Relaxed structures: TaMo3Rh2Co2

In TaMo3Rh2Co2, every Rh atom was replaced by Ni, Ir or Pt. Each began in the structure of TaMo3Rh2Co2, and the atoms and the lattice relaxed within its symmetry.

TaMo3Rh2Co2 (Fmm2), relaxed in r2SCAN:
{"group": "Fmm2", "cell": {"a": 5.428, "b": 7.57, "c": 10.833}, "sites": [["Co", "8b", 0.25, 0.25, 0.0023], ["Mo", "4a", 0, 0, 0.1248], ["Mo", "4a", 0, 0, 0.3801], ["Mo", "4a", 0, 0, 0.6151], ["Rh", "8b", 0.25, 0.25, 0.2483], ["Ta", "4a", 0, 0, 0.8788]]}

TaMo3Rh2Co2 (Fmm2), relaxed in HSE06:
{"group": "Fmm2", "cell": {"a": 5.398, "b": 7.561, "c": 10.759}, "sites": [["Co", "8b", 0.25, 0.25, 0.0022], ["Mo", "4a", 0, 0, 0.1257], ["Mo", "4a", 0, 0, 0.3796], ["Mo", "4a", 0, 0, 0.6149], ["Rh", "8b", 0.25, 0.25, 0.2481], ["Ta", "4a", 0, 0, 0.8791]]}

TaMo3Rh2Co2 (Fmm2), relaxed in HSE12s:
{"group": "Fmm2", "cell": {"a": 5.381, "b": 7.571, "c": 10.754}, "sites": [["Co", "8b", 0.25, 0.25, 0.0019], ["Mo", "4a", 0, 0, 0.1269], ["Mo", "4a", 0, 0, 0.3788], ["Mo", "4a", 0, 0, 0.615], ["Rh", "8b", 0.25, 0.25, 0.2484], ["Ta", "4a", 0, 0, 0.8787]]}

TaMo3Ni2Co2 (Fmm2), relaxed in PBEsol:
{"group": "Fmm2", "cell": {"a": 5.268, "b": 7.423, "c": 10.539}, "sites": [["Co", "8b", 0.25, 0.25, 0.003], ["Mo", "4a", 0, 0, 0.1272], ["Mo", "4a", 0, 0, 0.3766], ["Mo", "4a", 0, 0, 0.6179], ["Ni", "8b", 0.25, 0.25, 0.2484], ["Ta", "4a", 0, 0, 0.8757]]}

TaMo3Ni2Co2 (Fmm2), relaxed in HSE06:
{"group": "Fmm2", "cell": {"a": 5.272, "b": 7.472, "c": 10.488}, "sites": [["Co", "8b", 0.25, 0.25, 0.0032], ["Mo", "4a", 0, 0, 0.1271], ["Mo", "4a", 0, 0, 0.3766], ["Mo", "4a", 0, 0, 0.6169], ["Ni", "8b", 0.25, 0.25, 0.2486], ["Ta", "4a", 0, 0, 0.8761]]}

TaMo3Ni2Co2 (Fmm2), relaxed in HSE12s:
{"group": "Fmm2", "cell": {"a": 5.248, "b": 7.472, "c": 10.512}, "sites": [["Co", "8b", 0.25, 0.25, 0.0032], ["Mo", "4a", 0, 0, 0.1271], ["Mo", "4a", 0, 0, 0.3757], ["Mo", "4a", 0, 0, 0.617], ["Ni", "8b", 0.25, 0.25, 0.2489], ["Ta", "4a", 0, 0, 0.8759]]}

TaMo3Ir2Co2 (Fmm2), relaxed in PBEsol:
{"group": "Fmm2", "cell": {"a": 5.435, "b": 7.574, "c": 10.79}, "sites": [["Co", "8b", 0.25, 0.25, 0.0017], ["Ir", "8b", 0.25, 0.25, 0.2477], ["Mo", "4a", 0, 0, 0.1261], ["Mo", "4a", 0, 0, 0.3794], ["Mo", "4a", 0, 0, 0.6167], ["Ta", "4a", 0, 0, 0.8792]]}

TaMo3Ir2Co2 (Fmm2), relaxed in HSE06:
{"group": "Fmm2", "cell": {"a": 5.435, "b": 7.603, "c": 10.772}, "sites": [["Co", "8b", 0.25, 0.25, 0.0015], ["Ir", "8b", 0.25, 0.25, 0.2473], ["Mo", "4a", 0, 0, 0.1274], ["Mo", "4a", 0, 0, 0.3788], ["Mo", "4a", 0, 0, 0.6168], ["Ta", "4a", 0, 0, 0.8794]]}

TaMo3Ir2Co2 (Fmm2), relaxed in HSE12s:
{"group": "Fmm2", "cell": {"a": 5.42, "b": 7.623, "c": 10.76}, "sites": [["Co", "8b", 0.25, 0.25, 0.0011], ["Ir", "8b", 0.25, 0.25, 0.2477], ["Mo", "4a", 0, 0, 0.1286], ["Mo", "4a", 0, 0, 0.3777], ["Mo", "4a", 0, 0, 0.6171], ["Ta", "4a", 0, 0, 0.8789]]}

TaMo3Pt2Co2 (Fmm2), relaxed in PBEsol:
{"group": "Fmm2", "cell": {"a": 5.381, "b": 7.759, "c": 10.758}, "sites": [["Co", "8b", 0.25, 0.25, 0.0025], ["Mo", "4a", 0, 0, 0.1229], ["Mo", "4a", 0, 0, 0.3814], ["Mo", "4a", 0, 0, 0.612], ["Pt", "8b", 0.25, 0.25, 0.2487], ["Ta", "4a", 0, 0, 0.8812]]}

TaMo3Pt2Co2 (Fmm2), relaxed in HSE06:
{"group": "Fmm2", "cell": {"a": 5.379, "b": 7.777, "c": 10.776}, "sites": [["Co", "8b", 0.25, 0.25, 0.0027], ["Mo", "4a", 0, 0, 0.1228], ["Mo", "4a", 0, 0, 0.3814], ["Mo", "4a", 0, 0, 0.6109], ["Pt", "8b", 0.25, 0.25, 0.2487], ["Ta", "4a", 0, 0, 0.8821]]}

TaMo3Pt2Co2 (Fmm2), relaxed in HSE12s:
{"group": "Fmm2", "cell": {"a": 5.37, "b": 7.801, "c": 10.783}, "sites": [["Co", "8b", 0.25, 0.25, 0.0025], ["Mo", "4a", 0, 0, 0.1228], ["Mo", "4a", 0, 0, 0.381], ["Mo", "4a", 0, 0, 0.6118], ["Pt", "8b", 0.25, 0.25, 0.2492], ["Ta", "4a", 0, 0, 0.8812]]}

TaMo3Ni2Co2 (Fmm2), held on the lattice of TaMo3Rh2Co2, relaxed in r2SCAN:
{"group": "Fmm2", "cell": {"a": 5.428, "b": 7.57, "c": 10.833}, "sites": [["Co", "8b", 0.25, 0.25, 0.0034], ["Mo", "4a", 0, 0, 0.1274], ["Mo", "4a", 0, 0, 0.3768], ["Mo", "4a", 0, 0, 0.6165], ["Ni", "8b", 0.25, 0.25, 0.2483], ["Ta", "4a", 0, 0, 0.876]]}

TaMo3Ni2Co2 (Fmm2), held on the lattice of TaMo3Rh2Co2, relaxed in PBEsol:
{"group": "Fmm2", "cell": {"a": 5.402, "b": 7.532, "c": 10.779}, "sites": [["Co", "8b", 0.25, 0.25, 0.0034], ["Mo", "4a", 0, 0, 0.1274], ["Mo", "4a", 0, 0, 0.3768], ["Mo", "4a", 0, 0, 0.6168], ["Ni", "8b", 0.25, 0.25, 0.2482], ["Ta", "4a", 0, 0, 0.8759]]}

TaMo3Ni2Co2 (Fmm2), held on the lattice of TaMo3Rh2Co2, relaxed in HSE06:
{"group": "Fmm2", "cell": {"a": 5.398, "b": 7.561, "c": 10.759}, "sites": [["Co", "8b", 0.25, 0.25, 0.0037], ["Mo", "4a", 0, 0, 0.127], ["Mo", "4a", 0, 0, 0.3769], ["Mo", "4a", 0, 0, 0.6154], ["Ni", "8b", 0.25, 0.25, 0.2485], ["Ta", "4a", 0, 0, 0.8765]]}

TaMo3Ni2Co2 (Fmm2), held on the lattice of TaMo3Rh2Co2, relaxed in HSE12s:
{"group": "Fmm2", "cell": {"a": 5.382, "b": 7.57, "c": 10.755}, "sites": [["Co", "8b", 0.25, 0.25, 0.0035], ["Mo", "4a", 0, 0, 0.1271], ["Mo", "4a", 0, 0, 0.3756], ["Mo", "4a", 0, 0, 0.6162], ["Ni", "8b", 0.25, 0.25, 0.2491], ["Ta", "4a", 0, 0, 0.8759]]}
